Orthorhombic TiV2NbSi4 from first principles

This crystal was built from TiW2NbSi4 (Pmm2; itself made from TiSi by substitution) by replacing W by V.

How was it computed?
r2SCAN: meta-GGA DFT (VASP), gave the structure
PBEsol: plane-wave DFT (VASP), relaxed for itself
PET-MAD-S 1.6: machine-learned potential, relaxed for itself

Computing times, on virtual CPUs of a shared Intel Xeon server
Method | k-points | One run
r2SCAN (VASP) | 12×5×8 | 5.2 min on 2 CPUs
PBEsol (VASP) | 12×5×8 | 3.7 min on 1 CPU
SCAN (VASP) | 12×5×8 | 6.1 min on 2 CPUs
PET-MAD-S 1.6 | n/a | under 1 s on 1 CPU
One run is the wall time to compute the 8-atom cell from scratch, at fixed geometry with those k-points, plus any analysis of its bands, orbitals and charges, which differs between methods.

The density of states is a broadened average over interpolated bands, and can be 20% or more from the value at the Fermi level itself.

Where are the atoms?
The crystal is orthorhombic (Pmm2). Its primitive cell in extended XYZ format, in Å:
8
Lattice="0 3.2651 0 7.7123 0 0 0 0 -4.4985" pbc="T T T"
Si 5.769 0 -2.592
Si 1.943 0 -2.592
Si 1.96 1.633 -0.525
Si 5.753 1.633 -0.525
Ti 3.856 0 -0.014
Nb 0 0 -0.018
V 3.856 1.633 -2.279
V 0 1.633 -2.277

What does the calculation predict?
Formation energy (eV/atom): r2SCAN gives −0.356, PBEsol gives −0.442, PET-MAD-S 1.6 gives −0.345
Volume per atom (Å³): r2SCAN gives 14.16, PBEsol gives 13.98, PET-MAD-S 1.6 gives 14.21
Density of states at E_F (states/eV per atom): r2SCAN gives 0.50, PBEsol gives 0.57

It has no band gap in r2SCAN, and the states at the Fermi level are mainly V d.

What is known of its stability?
At 0 K, PET-MAD-S 1.6 finds it unstable, with imaginary vibration at the zone centre (down to 59i cm⁻¹).